Crystal record: TiGeSe4 (I41/a)

TiGeSe4 was derived from HfGeO4 (I41/a) by replacing O by Se, then replacing Hf by Ti.

VASP relaxed the cell in r2SCAN, with PBE PAW potentials (Ti_sv, Ge_d, Se), a 500 eV cutoff, Gaussian smearing of 0.1 eV. That geometry also served for the hybrid HSE06 (VASP). A copy was also relaxed with PBEsol (VASP) and the machine-learned potential PET-MAD-S 1.6.

Computing times, on virtual CPUs of a shared Intel Xeon server
Method | k-points | One run
r2SCAN (VASP) | 7×7×7 | not given
r2SCAN (GPAW) | 7×7×7 | 10 min on 8 CPUs
PBEsol (VASP) | 7×7×7 | not given
TASK (VASP) | 7×7×7 | not given
HSE06 (VASP) | 6×6×6 | not given
PET-MAD-S 1.6 | n/a | under 1 s on 1 CPU
PBEsol+DMFT (w2dynamics) | 6×6×6 | not given
One run is the wall time to compute the 12-atom cell from scratch, at fixed geometry with those k-points, plus any analysis of its bands, orbitals and charges, which differs between methods. HSE06 (VASP) takes its exact exchange from every second k-point along each axis. DMFT's k-points and times are for primitive cells, which can have fewer atoms, and one run covers its bands and all the iterations of its loop.

HSE06 tends to make a metal's bands too wide and its moments too large, so a GGA is often nearer to measurement. The density of states is a broadened average over interpolated bands, and can be 20% or more from the value at the Fermi level itself.

The crystal is tetragonal (I41/a). Its primitive cell in POSCAR format:
TiGeSe4
1.0
-3.0862 3.0862 6.8046
3.0862 -3.0862 6.8046
3.0862 3.0862 -6.8046
Se Ge Ti
8 2 2
Direct
0.6947 0.6035 0.4764
0.0553 0.6465 0.0236
0.3535 0.3771 0.4088
0.3965 0.8729 0.0912
0.1271 0.2183 0.5236
0.6229 0.0317 0.9764
0.9683 0.9447 0.5912
0.7817 0.3053 0.9088
0.25 0.75 0.5
0.5 0.5 0
0.75 0.25 0.5
0 0 0

Formation energy (eV/atom): r2SCAN gives −0.530, PBEsol gives −0.504, PET-MAD-S 1.6 gives −0.542
Volume per atom (Å³): r2SCAN gives 21.60, PBEsol gives 20.96, PET-MAD-S 1.6 gives 21.53
Bulk modulus (GPa): PET-MAD-S 1.6 gives 85
Density of states within 0.4 eV of E_F (states/eV per atom): r2SCAN gives 0.30, HSE06 gives 0.18, PBEsol gives 0.36

It has no band gap in r2SCAN, and the states at the Fermi level are mainly Se p and Ti d. It has none in HSE06 either. Dynamical mean-field theory (PBEsol+DMFT in w2dynamics; U = 3.7 eV and J = 0.57 eV on Ti d; a static U of 3 eV on Se p) describes the paramagnet at 600 K. Such results depend on U and J, and some true Mott insulators stay metals. The paramagnet is a Fermi liquid. It has a mass enhancement of 1.0 and no large unscreened d moment.

At 0 K, PET-MAD-S 1.6 finds no imaginary vibration at the zone centre.